Computed properties of Li2AgF6 (Cmmm)

This crystal was derived from Li2AgF6 (P42/mnm) by rearranging the Li and Ag atoms into a pattern of space group Cmmm.

Structure relaxed by PBEsol in the program VASP. Relaxed separately: the machine-learned potential SevenNet-0.

Computing times, on virtual CPUs of a shared server
Method | k-points | One run
PBEsol (VASP) | 7×7×4 | 2.1 min on 8 CPUs
SevenNet-0 | n/a | under 1 s on 1 CPU
One run is the wall time to compute the 18-atom cell from scratch, at fixed geometry with those k-points, plus any analysis of its bands, orbitals and charges, which differs between methods.

A machine-learned potential finds that this structure, once disturbed, distorts and gains at least 11 meV per atom. The density of states is a broadened average over interpolated bands, and can be 20% or more from the value at the Fermi level itself.

{"space_group": "Cmmm (No. 65)", "abc_angstrom": [6.373, 6.606, 9.544], "angles": [90, 90, 90], "sites": [["Li", "4l", 0, 0.5, 0.1414], ["Li", "2c", 0, 0.5, 0.5], ["Li", "2a", 0, 0, 0], ["Ag", "4k", 0, 0, 0.3234], ["F", "4g", 0.2968, 0, 0], ["F", "8o", 0.3027, 0, 0.3308], ["F", "8n", 0, 0.2011, 0.1672], ["F", "4j", 0, 0.1892, 0.5]]}

Property | Method and value
Formation energy (eV/atom) | PBEsol gives −1.748, SevenNet-0 gives −1.710
Volume per atom (Å³) | PBEsol gives 11.16, SevenNet-0 gives 12.05
Density of states within 0.4 eV of E_F (states/eV per atom) | PBEsol gives 0.70

It has no band gap in PBEsol, and the states at the Fermi level are mainly F p and Ag d.

At 0 K, SevenNet-0 finds it unstable, with imaginary vibration at the zone centre (down to 34i cm⁻¹). In PBEsol another ordering, of space group P42/mnm, lies 73 meV/atom lower.